Relaxed structures: Y2Sc2BBr5

One point defect at a time was put into Y2Sc2BBr5: Y-on-Sc antisite; Sc-on-Y antisite. The perfect cell has 30 atoms. Its lattice was held, and the atoms relaxed.

A neutral Y-on-Sc antisite in Y2Sc2BBr5 (C2/m), 30-atom cell, relaxed in r2SCAN:
30
Lattice="-1.8168 -3.8114 7.9099 8.6541 -5.7171 -0.0417 8.6541 5.7171 -0.0417" pbc="T T T"
Sc 10.914 -1.887 0.502
Sc 10.914 1.887 0.501
Y 2.406 0 0.588
Br 14.027 -1.906 1.136
Br 5.373 -3.811 1.177
Br 5.402 0 1.207
Y 8.264 -3.8 1.619
Y 8.284 0 1.619
Y 8.264 3.8 1.62
Br 11.024 0 2.486
Br 11.004 -3.713 2.57
Br 2.352 -2.004 2.61
Br 7.73 -5.715 3.905
Br 7.714 -1.904 3.906
Br 7.736 1.902 3.915
Br 4.457 -3.814 5.348
Br 13.13 -1.909 5.293
Br 4.472 0.006 5.333
Y 7.212 -7.615 6.205
Y 7.208 -3.812 6.203
Y 7.21 -0.008 6.205
Br 10.107 -3.811 6.636
Br 1.485 -1.82 6.615
Br 10.138 -0.085 6.571
Sc 4.568 -5.722 7.314
Sc 13.215 -3.811 7.273
Sc 4.567 -1.901 7.314
B 15.464 -3.811 7.824
B 6.83 -5.714 7.864
B 6.829 -1.909 7.864

A neutral Y-on-Sc antisite in Y2Sc2BBr5 (C2/m), 30-atom cell, relaxed in PBEsol:
30
Lattice="-1.7782 -3.7522 7.8265 8.4874 -5.6282 -0.0373 8.4874 5.6282 -0.0373" pbc="T T T"
Sc 10.742 -1.86 0.502
Sc 10.742 1.86 0.501
Y 2.385 0 0.577
Br 13.731 -1.878 1.146
Br 5.243 -3.75 1.182
Br 5.295 0 1.225
Y 8.098 -3.743 1.618
Y 8.127 0 1.619
Y 8.098 3.742 1.619
Br 10.832 0 2.472
Br 10.801 -3.656 2.554
Br 2.315 -1.972 2.59
Br 7.579 -5.626 3.867
Br 7.569 -1.874 3.869
Br 7.59 1.872 3.878
Br 12.866 -1.877 5.237
Br 4.364 -3.754 5.287
Br 4.375 0.003 5.273
Y 7.08 -7.497 6.13
Y 7.08 -3.752 6.13
Y 7.078 -0.007 6.131
Br 1.482 -1.79 6.527
Br 9.968 -0.086 6.488
Br 9.941 -3.752 6.554
Sc 4.448 -5.629 7.243
Sc 12.923 -3.752 7.201
Sc 4.448 -1.876 7.242
B 15.16 -3.752 7.747
B 6.705 -5.626 7.786
B 6.704 -1.878 7.786

A neutral Sc-on-Y antisite in Y2Sc2BBr5 (C2/m), 30-atom cell, relaxed in r2SCAN:
30
Lattice="-1.8168 -3.8114 7.9099 8.6541 -5.7171 -0.0417 8.6541 5.7171 -0.0417" pbc="T T T"
B 8.653 -5.689 -0.042
B 8.651 -1.932 -0.036
B 8.652 1.903 -0.03
Sc 10.908 -1.927 0.515
Sc 10.915 1.905 0.519
Sc 2.255 0.022 0.553
Br 5.487 -3.812 1.231
Br 14.035 -1.906 1.151
Br 5.379 0.001 1.194
Sc 8.316 -3.813 1.445
Y 8.273 -0.025 1.632
Y 8.275 3.836 1.626
Br 10.892 -3.812 2.478
Br 2.371 -1.899 2.527
Br 11.024 -0.006 2.487
Br 7.754 -5.669 3.867
Br 7.751 -1.947 3.882
Br 7.753 1.903 3.912
Br 13.116 -1.906 5.302
Br 4.461 -3.818 5.366
Br 4.465 0.006 5.359
Y 7.219 -7.612 6.181
Y 7.216 -3.821 6.206
Y 7.216 -0.001 6.208
Br 10.116 -3.808 6.676
Br 1.459 -1.904 6.691
Br 10.114 -0.005 6.671
Sc 4.573 -5.739 7.34
Sc 13.229 -3.789 7.295
Sc 4.569 -1.906 7.332

A neutral Sc-on-Y antisite in Y2Sc2BBr5 (C2/m), 30-atom cell, relaxed in PBEsol:
30
Lattice="-1.7782 -3.7522 7.8265 8.4874 -5.6282 -0.0373 8.4874 5.6282 -0.0373" pbc="T T T"
B 8.486 -5.599 -0.036
B 8.483 -1.904 -0.028
B 8.489 1.874 -0.025
Sc 10.733 -1.896 0.515
Sc 2.247 0.02 0.548
Sc 10.745 1.875 0.52
Br 5.352 -3.754 1.235
Br 13.739 -1.877 1.16
Br 5.25 0.002 1.199
Sc 8.147 -3.755 1.455
Y 8.109 -0.022 1.63
Y 8.111 3.775 1.623
Br 10.691 -3.753 2.465
Br 2.339 -1.868 2.509
Br 10.825 -0.007 2.475
Br 7.604 -5.571 3.822
Br 7.602 -1.926 3.837
Br 7.605 1.874 3.874
Br 12.855 -1.875 5.246
Br 4.367 -3.758 5.304
Br 4.372 0.005 5.297
Y 7.088 -7.493 6.11
Y 7.086 -3.762 6.137
Y 7.088 -0.001 6.135
Br 9.95 -3.75 6.594
Br 1.458 -1.874 6.605
Br 9.948 -0.005 6.589
Sc 12.942 -3.733 7.222
Sc 4.452 -5.648 7.264
Sc 4.452 -1.876 7.257

A neutral Sc-on-Y antisite in Y2Sc2BBr5 (C2/m), 30-atom cell, relaxed in r2SCAN+rVV10:
30
Lattice="-1.824 -3.7964 7.8215 8.5405 -5.6946 -0.0752 8.5405 5.6946 -0.0752" pbc="T T T"
B 8.539 -5.665 -0.074
B 8.536 -1.926 -0.066
B 8.542 1.896 -0.064
Sc 10.796 -1.919 0.481
Sc 10.808 1.897 0.483
Sc 2.256 0.022 0.551
Br 13.826 -1.901 1.107
Br 5.381 -3.798 1.214
Br 5.283 0.003 1.183
Sc 8.203 -3.799 1.418
Y 8.166 -0.023 1.594
Y 8.168 3.819 1.587
Br 10.77 -3.798 2.448
Br 2.363 -1.892 2.528
Br 10.902 -0.006 2.456
Br 7.639 -5.639 3.784
Br 7.636 -1.948 3.798
Br 7.638 1.896 3.834
Br 12.891 -1.899 5.145
Br 4.35 -3.803 5.242
Br 4.355 0.007 5.234
Y 7.091 -7.581 6.064
Y 7.09 -3.807 6.091
Y 7.091 -0.001 6.09
Br 9.976 -3.795 6.53
Br 9.975 -0.004 6.524
Br 1.431 -1.895 6.579
Sc 12.992 -3.776 7.141
Sc 4.449 -5.715 7.221
Sc 4.449 -1.898 7.212
